Relaxed structures: CrNbS4

In CrNbS4, one Cr atom in 4 was replaced by Ti, Co or Pb. All runs used one cell of 24 atoms, in which the atoms and the lattice relaxed.

Co substituting for Cr in CrNbS4 (P-6m2), 1 in 4, spin-polarized, relaxed in rVV10 (doubtful):
{"group": "P-6m2", "cell": {"a": 6.574, "c": 11.937}, "sites": [["Co", "1b", 0, 0, 0.5], ["Cr", "3k", 0.504, 0.008, 0.5], ["Nb", "1c", "1/3", "2/3", 0], ["Nb", "3j", 0.3329, 0.1664, 0], ["S", "2g", 0, 0, 0.1344], ["S", "2h", "1/3", "2/3", 0.3826], ["S", "6n", 0.3294, 0.1647, 0.3837], ["S", "6n", 0.5002, 0.0003, 0.1344]]}
